Relaxed structures: Pt2In3

The amount of Fe in Pt2In3 was varied, by putting it in place of one In atom (6-fold site) in cells of 30, 15 and 10 atoms. In each cell the atoms and the lattice relaxed.

Fe substituting for In (6-fold site) in Pt2In3 (P-3m1), 5.56% Fe, spin-polarized, relaxed in r2SCAN (our DFT code):
{"group": "P-31m", "cell": {"a": 7.862, "c": 11.143}, "sites": [["Fe", "1a", 0, 0, 0], ["In", "1b", 0, 0, 0.5], ["In", "2c", "1/3", "2/3", 0], ["In", "2d", "1/3", "2/3", 0.5], ["In", "6k", 0, 0.3323, 0.8271], ["In", "6k", 0, 0.3359, 0.3237], ["Pt", "6k", 0, 0.3221, 0.0797], ["Pt", "6k", 0, 0.3316, 0.5825]]}

Fe substituting for In (6-fold site) in Pt2In3 (P-3m1), 5.56% Fe, spin-polarized, relaxed in PBEsol (our DFT code):
{"group": "P-31m", "cell": {"a": 7.827, "c": 11.063}, "sites": [["Fe", "1a", 0, 0, 0], ["In", "1b", 0, 0, 0.5], ["In", "2c", "1/3", "2/3", 0], ["In", "2d", "1/3", "2/3", 0.5], ["In", "6k", 0, 0.331, 0.8261], ["In", "6k", 0, 0.3365, 0.3228], ["Pt", "6k", 0, 0.3215, 0.0776], ["Pt", "6k", 0, 0.3315, 0.5807]]}

Fe substituting for In (6-fold site) in Pt2In3 (P-3m1), 5.56% Fe, spin-polarized, relaxed in HSE06 (our DFT code):
{"group": "P-31m", "cell": {"a": 7.873, "c": 11.1}, "sites": [["Fe", "1a", 0, 0, 0], ["In", "1b", 0, 0, 0.5], ["In", "2c", "1/3", "2/3", 0], ["In", "2d", "1/3", "2/3", 0.5], ["In", "6k", 0, 0.3308, 0.826], ["In", "6k", 0, 0.3366, 0.3228], ["Pt", "6k", 0, 0.3238, 0.0779], ["Pt", "6k", 0, 0.3315, 0.58]]}

Fe substituting for In (6-fold site) in Pt2In3 (P-3m1), 11.1% Fe, spin-polarized, relaxed in r2SCAN (our DFT code):
{"group": "R-3", "cell": {"a": 7.818, "c": 16.696}, "sites": [["Fe", "3a", 0, 0, 0], ["In", "6c", 0, 0, 0.333], ["In", "18f", 0.0013, 0.3363, 0.783], ["Pt", "18f", 0.0011, 0.3237, 0.9465]]}

Fe substituting for In (6-fold site) in Pt2In3 (P-3m1), 11.1% Fe, spin-polarized, relaxed in PBEsol (our DFT code):
{"group": "R-3", "cell": {"a": 7.773, "c": 16.589}, "sites": [["Fe", "3a", 0, 0, 0], ["In", "6c", 0, 0, 0.3331], ["In", "18f", 0.002, 0.3311, 0.1171], ["Pt", "18f", 0.0012, 0.3231, 0.9479]]}

Fe substituting for In (6-fold site) in Pt2In3 (P-3m1), 11.1% Fe, spin-polarized, relaxed in HSE06 (our DFT code):
{"group": "R-3", "cell": {"a": 7.833, "c": 16.635}, "sites": [["Fe", "3a", 0, 0, 0], ["In", "6c", 0, 0, 0.3329], ["In", "18f", 0.0022, 0.3303, 0.1168], ["Pt", "18f", 0.0011, 0.3257, 0.9477]]}

Fe substituting for In (6-fold site) in Pt2In3 (P-3m1), 16.7% Fe, spin-polarized, relaxed in r2SCAN (our DFT code):
10
Lattice="4.4624 0 0 -2.2312 3.8646 0 0 0 11.2194" pbc="T T T"
Fe 0 0 0
Pt 0 2.576 0.817
In 2.231 1.288 1.909
In 0 2.576 3.584
Pt 2.231 1.288 4.647
In 0 0 5.61
Pt 0 2.576 6.573
In 2.231 1.288 7.635
In 0 2.576 9.311
Pt 2.231 1.288 10.402

Fe substituting for In (6-fold site) in Pt2In3 (P-3m1), 16.7% Fe, spin-polarized, relaxed in PBEsol (our DFT code):
10
Lattice="4.432 0 0 -2.216 3.8382 0 0 0 11.1709" pbc="T T T"
Fe 0 0 0
Pt 0 2.559 0.799
In 2.216 1.279 1.906
In 0 2.559 3.56
Pt 2.216 1.279 4.639
In 0 0 5.585
Pt 0 2.559 6.532
In 2.216 1.279 7.611
In 0 2.559 9.265
Pt 2.216 1.279 10.372

Fe substituting for In (6-fold site) in Pt2In3 (P-3m1), 16.7% Fe, spin-polarized, relaxed in LDA (VASP):
10
Lattice="4.3943 0 0 -2.1971 3.8055 0 0 0 11.1172" pbc="T T T"
Fe 0 0 0
Pt 0 2.537 0.798
In 2.197 1.269 1.892
In 0 2.537 3.538
Pt 2.197 1.269 4.608
In 0 0 5.559
Pt 0 2.537 6.509
In 2.197 1.269 7.579
In 0 2.537 9.226
Pt 2.197 1.269 10.319

Fe substituting for In (6-fold site) in Pt2In3 (P-3m1), 16.7% Fe, spin-polarized, relaxed in HSE06 (our DFT code):
10
Lattice="4.5163 0 0 -2.2581 3.9112 0 0 0 11.0362" pbc="T T T"
Fe 0 0 0
Pt 0 2.607 0.823
In 2.258 1.304 1.88
In 0 2.607 3.529
Pt 2.258 1.304 4.628
In 0 0 5.518
Pt 0 2.607 6.408
In 2.258 1.304 7.507
In 0 2.607 9.157
Pt 2.258 1.304 10.213
